Relaxed structures: Sr2RuGaN

One point defect at a time was put into Sr2RuGaN: N vacancy; N-on-Ga antisite; Sr vacancy. The perfect cell has 30 atoms. Its lattice was held, and the atoms relaxed.

Sr2RuGaN (P4/mmm), relaxed in PBEsol:
{"group": "P4/mmm", "cell": {"a": 5.299, "c": 3.785}, "sites": [["Ga", "1c", 0.5, 0.5, 0], ["N", "1b", 0, 0, 0.5], ["Ru", "1a", 0, 0, 0], ["Sr", "2e", 0, 0.5, 0.5]]}

Sr2RuGaN (P4/mmm), relaxed in r2SCAN+SOC:
{"group": "P4/mmm", "cell": {"a": 5.376, "c": 3.804}, "sites": [["Ga", "1c", 0.5, 0.5, 0], ["N", "1b", 0, 0, 0.5], ["Ru", "1a", 0, 0, 0], ["Sr", "2e", 0, 0.5, 0.5]]}

A neutral N vacancy in Sr2RuGaN (P4/mmm), 30-atom cell, relaxed in r2SCAN:
{"group": "I4/mmm", "cell": {"a": 7.6, "c": 22.825}, "sites": [["Ga", "4d", 0, 0.5, 0.25], ["Ga", "8g", 0, 0.5, 0.0825], ["N", "2b", 0, 0, 0.5], ["N", "4e", 0, 0, 0.1679], ["N", "4e", 0, 0, 0.3334], ["Ru", "4e", 0, 0, 0.0872], ["Ru", "4e", 0, 0, 0.2495], ["Ru", "4e", 0, 0, 0.4171], ["Sr", "8h", 0.2492, 0.2492, 0], ["Sr", "16m", 0.2491, 0.2491, 0.3337]]}

A neutral N vacancy in Sr2RuGaN (P4/mmm), 30-atom cell, relaxed in PBEsol:
{"group": "I4/mmm", "cell": {"a": 7.494, "c": 22.709}, "sites": [["Ga", "4d", 0, 0.5, 0.25], ["Ga", "8g", 0, 0.5, 0.0824], ["N", "2b", 0, 0, 0.5], ["N", "4e", 0, 0, 0.1672], ["N", "4e", 0, 0, 0.3331], ["Ru", "4e", 0, 0, 0.0862], ["Ru", "4e", 0, 0, 0.2492], ["Ru", "4e", 0, 0, 0.417], ["Sr", "8h", 0.249, 0.249, 0], ["Sr", "16m", 0.2491, 0.2491, 0.3338]]}

A neutral N vacancy in Sr2RuGaN (P4/mmm), 30-atom cell, relaxed in r2SCAN+SOC:
{"group": "I4/mmm", "cell": {"a": 7.603, "c": 22.821}, "sites": [["Ga", "4d", 0, 0.5, 0.25], ["Ga", "8g", 0, 0.5, 0.0825], ["N", "2b", 0, 0, 0.5], ["N", "4e", 0, 0, 0.1678], ["N", "4e", 0, 0, 0.3334], ["Ru", "4e", 0, 0, 0.087], ["Ru", "4e", 0, 0, 0.2495], ["Ru", "4e", 0, 0, 0.417], ["Sr", "8h", 0.2493, 0.2493, 0], ["Sr", "16m", 0.2491, 0.2491, 0.3337]]}

A neutral N-on-Ga antisite in Sr2RuGaN (P4/mmm), 30-atom cell, relaxed in r2SCAN:
{"group": "I4/mmm", "cell": {"a": 7.6, "c": 22.825}, "sites": [["Ga", "2b", 0, 0, 0.5], ["Ga", "4e", 0, 0, 0.1738], ["Ga", "4e", 0, 0, 0.3398], ["N", "2a", 0, 0, 0], ["N", "4d", 0, 0.5, 0.25], ["N", "8g", 0, 0.5, 0.083], ["Ru", "4c", 0, 0.5, 0], ["Ru", "8g", 0, 0.5, 0.1666], ["Sr", "8f", 0.25, 0.25, 0.25], ["Sr", "16m", 0.2305, 0.2305, 0.0761]]}

A neutral N-on-Ga antisite in Sr2RuGaN (P4/mmm), 30-atom cell, relaxed in PBEsol:
{"group": "I4/mmm", "cell": {"a": 7.494, "c": 22.709}, "sites": [["Ga", "2b", 0, 0, 0.5], ["Ga", "4e", 0, 0, 0.1733], ["Ga", "4e", 0, 0, 0.3399], ["N", "2a", 0, 0, 0], ["N", "4d", 0, 0.5, 0.25], ["N", "8g", 0, 0.5, 0.0832], ["Ru", "4c", 0, 0.5, 0], ["Ru", "8g", 0, 0.5, 0.1666], ["Sr", "8f", 0.25, 0.25, 0.25], ["Sr", "16m", 0.231, 0.231, 0.0762]]}

A neutral N-on-Ga antisite in Sr2RuGaN (P4/mmm), 30-atom cell, relaxed in r2SCAN+SOC:
{"group": "I4/mmm", "cell": {"a": 7.603, "c": 22.821}, "sites": [["Ga", "2b", 0, 0, 0.5], ["Ga", "4e", 0, 0, 0.1738], ["Ga", "4e", 0, 0, 0.3397], ["N", "2a", 0, 0, 0], ["N", "4d", 0, 0.5, 0.25], ["N", "8g", 0, 0.5, 0.083], ["Ru", "4c", 0, 0.5, 0], ["Ru", "8g", 0, 0.5, 0.1666], ["Sr", "8f", 0.25, 0.25, 0.25], ["Sr", "16m", 0.2306, 0.2306, 0.0762]]}

A neutral Sr vacancy in Sr2RuGaN (P4/mmm), 30-atom cell, relaxed in r2SCAN:
{"group": "Fmmm", "cell": {"a": 10.748, "b": 10.748, "c": 22.825}, "sites": [["Ga", "8c", 0, 0.25, 0.25], ["Ga", "16m", 0, 0.126, 0.0592], ["N", "8g", 0.2365, 0, 0], ["N", "16n", 0.2418, 0, 0.1662], ["Ru", "8d", 0.25, 0, 0.25], ["Ru", "16n", 0.2201, 0, 0.0816], ["Sr", "4b", 0, 0, 0.5], ["Sr", "8e", 0.25, 0.25, 0], ["Sr", "8i", 0, 0, 0.1807], ["Sr", "8i", 0, 0, 0.3382], ["Sr", "16j", 0.25, 0.25, 0.1644]]}

A neutral Sr vacancy in Sr2RuGaN (P4/mmm), 30-atom cell, relaxed in PBEsol:
{"group": "Fmmm", "cell": {"a": 10.598, "b": 10.598, "c": 22.709}, "sites": [["Ga", "8c", 0, 0.25, 0.25], ["Ga", "16m", 0, 0.1287, 0.0601], ["N", "8g", 0.2343, 0, 0], ["N", "16n", 0.242, 0, 0.1662], ["Ru", "8d", 0.25, 0, 0.25], ["Ru", "16n", 0.2188, 0, 0.0818], ["Sr", "4b", 0, 0, 0.5], ["Sr", "8e", 0.25, 0.25, 0], ["Sr", "8i", 0, 0, 0.1808], ["Sr", "8i", 0, 0, 0.3387], ["Sr", "16j", 0.25, 0.25, 0.1642]]}

A neutral Sr vacancy in Sr2RuGaN (P4/mmm), 30-atom cell, relaxed in r2SCAN+SOC:
{"group": "Fmmm", "cell": {"a": 10.752, "b": 10.752, "c": 22.821}, "sites": [["Ga", "8c", 0, 0.25, 0.25], ["Ga", "16m", 0, 0.1259, 0.0592], ["N", "8g", 0.2368, 0, 0], ["N", "16n", 0.2418, 0, 0.1662], ["Ru", "8d", 0.25, 0, 0.25], ["Ru", "16n", 0.2202, 0, 0.0816], ["Sr", "4b", 0, 0, 0.5], ["Sr", "8e", 0.25, 0.25, 0], ["Sr", "8i", 0, 0, 0.1806], ["Sr", "8i", 0, 0, 0.3382], ["Sr", "16j", 0.25, 0.25, 0.1644]]}
